Crystal record: Cr2CoNi5 (I4/mmm)

Cr2CoNi5 was modelled from CrNi3 (Pm-3m) by replacing 16.7% of the Ni by Co in an ordered pattern.

Method
The geometry is from PBEsol (420 eV cutoff) under symmetry constraints. Values from the machine-learned potential PET-OMat-S follow a separate relaxation.

Computing times, on virtual CPUs of a shared AMD EPYC server
Method | k-points | One run
PBEsol | 10×10×10 | 1.8 min on 1 CPU
r2SCAN | 10×10×10 | 1.9 min on 1 CPU
PET-OMat-S | n/a | under 1 s on 1 CPU
PBEsol+DMFT (w2dynamics) | 12×12×12 | not given
One run is the wall time to compute the 8-atom cell from scratch, at fixed geometry with those k-points, plus any analysis of its bands, orbitals and charges, which differs between methods. DMFT's k-points and times are for primitive cells, which can have fewer atoms, and one run covers its bands and all the iterations of its loop.

Bulk Cr2CoNi5 was computed with parallel spins. At its relaxed geometry under PBEsol, the lower of two antiparallel starts ends about 90 meV per magnetic atom higher, and no other order was tried.

Structure
data_Cr2CoNi5
_symmetry_space_group_name_H-M 'I4/mmm'
_symmetry_Int_Tables_number 139
_cell_length_a 4.912
_cell_length_b 4.912
_cell_length_c 7.04
_cell_angle_alpha 90
_cell_angle_beta 90
_cell_angle_gamma 90
loop_
_atom_site_label
_atom_site_fract_x
_atom_site_fract_y
_atom_site_fract_z
Cr1 0 0.5 0
Co1 0 0 0.5
Ni1 0 0 0
Ni2 0.25 0.25 0.25

Stability
At 0 K, r2SCAN in a DFT program finds no imaginary vibration at the zone centre. Its PBEsol energy of mixing from CrNi3 and CrCo3 in the Pm-3m structure is +11 meV/atom.

Properties
Property | Method and value
Formation energy (eV/atom) | PET-OMat-S gives 0.018
Volume per atom (Å³) | PET-OMat-S gives 10.99
Bulk modulus (GPa) | PET-OMat-S gives 190

Dynamical mean-field theory (PBEsol+DMFT in w2dynamics; U = 7.3 eV and J = 0.88 eV on Co d; U = 4.5 eV and J = 0.7 eV on Cr d; U = 8.5 eV and J = 0.93 eV on Ni d) describes the paramagnet at 600 K. Such results depend on U and J. The paramagnet is a metal whose carriers scatter strongly off the large moments of Cr, so no mass enhancement is given. It has unscreened d moments of up to 2.1 μB.